Relaxed structures: Sc3Al

In Sc3Al, every Sc atom was replaced by Mg or Zr. Each began in the structure of Sc3Al, and the atoms and the lattice relaxed within its symmetry.

Mg3Al (P63/mmc), relaxed in r2SCAN (VASP):
{"group": "P6_3/mmc", "cell": {"a": 6.126, "c": 5.041}, "sites": [["Al", "2d", "1/3", "2/3", 0.75], ["Mg", "6h", 0.1692, 0.3384, 0.25]]}
